Crystal record: AcAgOTe (P4/nmm)

AcAgOTe was derived from AcAgOSe (P4/nmm) by replacing Se by Te.

How was it computed?
The geometry is from HSE06 (our DFT code, 590 eV cutoff) under symmetry constraints. Values from r2SCAN (our DFT code), the machine-learned potential MACE-MPA-0+D3(BJ) and MS2 (VASP) follow a separate relaxation.

Computing times, on virtual CPUs of a shared AMD EPYC server
Method | k-points | One run
HSE06 (our DFT code) | 6×6×3 | 89 s on 6 CPUs
r2SCAN (our DFT code) | 6×6×3 | 53 s on 1 CPU
MS2 (VASP) | 6×6×3 | not given
TM (VASP) | 6×6×3 | not given
CAM-B3LYP (our DFT code) | 4×4×2 | 2.1 min on 2 CPUs
MACE-MPA-0+D3(BJ) | n/a | under 1 s on 1 CPU
One run is the wall time to compute the 8-atom cell from scratch, at fixed geometry with those k-points, plus any analysis of its bands, orbitals and charges, which differs between methods. Semilocal runs correct the energies, forces and stresses of CAM-B3LYP (our DFT code) for a coarse k-mesh, and a single run's time leaves them out.

Spin-orbit coupling is left out of the properties listed below, though the crystal holds Ac and Te.

What does the calculation predict?
Property | Method and value
Band gap (eV) | HSE06 gives 2.15, r2SCAN gives 1.82, MS2 gives 1.57
Formation energy (eV/atom) | HSE06 gives −2.060, r2SCAN gives −2.116, MACE-MPA-0+D3(BJ) gives −1.972, MS2 gives −2.002
Volume per atom (Å³) | HSE06 gives 23.71, r2SCAN gives 23.81, MACE-MPA-0+D3(BJ) gives 22.14, MS2 gives 22.89
Bulk modulus (GPa) | MACE-MPA-0+D3(BJ) gives 65
Harmonic-mean electron mass (m_e) | r2SCAN gives 0.207, MS2 gives 0.192
Harmonic-mean hole mass (m_e) | r2SCAN gives 0.40, MS2 gives 0.35

In HSE06 the gap is direct. CAM-B3LYP typically makes a semiconductor's gap 2.5 eV too wide. The hybrid CAM-B3LYP in our DFT code disagrees on the band gap, giving 4.68 eV.

What is known of its stability?
At 0 K, HSE06 finds no imaginary vibration at the zone centre.

Where are the atoms?
The crystal is tetragonal (P4/nmm). Its primitive cell in POSCAR format:
AcAgOTe
1.0
0 -3.0764 3.0764
0 3.0764 3.0764
-10.0229 0 0
O Te Ag Ac
2 2 2 2
Direct
0 0 0.5
0.5 0.5 0.5
0.5 0 0.8097
0 0.5 0.1903
0 0 0
0.5 0.5 0
0.5 0 0.3788
0 0.5 0.6212

Ac has 4 O at 2.49 Å.